Relaxed structures: KNaNb2O6

In KNaNb2O6, a fraction x of the Nb atoms was replaced by Ta. Every composition used one cell of 10 atoms with 2 of these sites, and the atoms and the lattice relaxed.

KNaNb2O6 (P4/mmm), unstable to distortion according to a learned potential, relaxed in HSE06 (VASP):
{"group": "P4/mmm", "cell": {"a": 5.594, "c": 3.954}, "sites": [["K", "1c", 0.5, 0.5, 0], ["Na", "1a", 0, 0, 0], ["Nb", "2e", 0, 0.5, 0.5], ["O", "2f", 0, 0.5, 0], ["O", "4k", 0.2477, 0.2477, 0.5]]}

KNaNb2O6 (P4/mmm), unstable to distortion according to a learned potential, relaxed in r2SCAN (VASP):
{"group": "P4/mmm", "cell": {"a": 5.618, "c": 3.971}, "sites": [["K", "1c", 0.5, 0.5, 0], ["Na", "1a", 0, 0, 0], ["Nb", "2e", 0, 0.5, 0.5], ["O", "2f", 0, 0.5, 0], ["O", "4k", 0.2477, 0.2477, 0.5]]}

KNaTaNbO6 (Pmmm), relaxed in HSE06 (VASP):
{"group": "Pmmm", "cell": {"a": 3.959, "b": 5.6, "c": 5.602}, "sites": [["K", "1g", 0, 0.5, 0.5], ["Na", "1a", 0, 0, 0], ["Nb", "1d", 0.5, 0, 0.5], ["O", "1c", 0, 0, 0.5], ["O", "1e", 0, 0.5, 0], ["O", "4v", 0.5, 0.2473, 0.2481], ["Ta", "1f", 0.5, 0.5, 0]]}

KNaTaNbO6 (Pmmm), relaxed in r2SCAN (VASP):
{"group": "Pmmm", "cell": {"a": 3.971, "b": 5.617, "c": 5.62}, "sites": [["K", "1g", 0, 0.5, 0.5], ["Na", "1a", 0, 0, 0], ["Nb", "1d", 0.5, 0, 0.5], ["O", "1c", 0, 0, 0.5], ["O", "1e", 0, 0.5, 0], ["O", "4v", 0.5, 0.2477, 0.2478], ["Ta", "1f", 0.5, 0.5, 0]]}

KNaTa2O6 (P4/mmm), relaxed in HSE06 (VASP) (doubtful: two programs disagree under PBEsol):
{"group": "P4/mmm", "cell": {"a": 5.607, "c": 3.964}, "sites": [["K", "1c", 0.5, 0.5, 0], ["Na", "1a", 0, 0, 0], ["O", "2f", 0, 0.5, 0], ["O", "4k", 0.2478, 0.2478, 0.5], ["Ta", "2e", 0, 0.5, 0.5]]}

KNaTa2O6 (P4/mmm), relaxed in PBEsol (Quantum ESPRESSO) (doubtful: two programs disagree under PBEsol):
{"group": "P4/mmm", "cell": {"a": 5.595, "c": 3.955}, "sites": [["K", "1c", 0.5, 0.5, 0], ["Na", "1a", 0, 0, 0], ["O", "2f", 0, 0.5, 0], ["O", "4k", 0.2481, 0.2481, 0.5], ["Ta", "2e", 0, 0.5, 0.5]]}

KNaTa2O6 (P4/mmm), relaxed in r2SCAN (VASP) (doubtful: two programs disagree under PBEsol):
{"group": "P4/mmm", "cell": {"a": 5.619, "c": 3.972}, "sites": [["K", "1c", 0.5, 0.5, 0], ["Na", "1a", 0, 0, 0], ["O", "2f", 0, 0.5, 0], ["O", "4k", 0.2478, 0.2478, 0.5], ["Ta", "2e", 0, 0.5, 0.5]]}
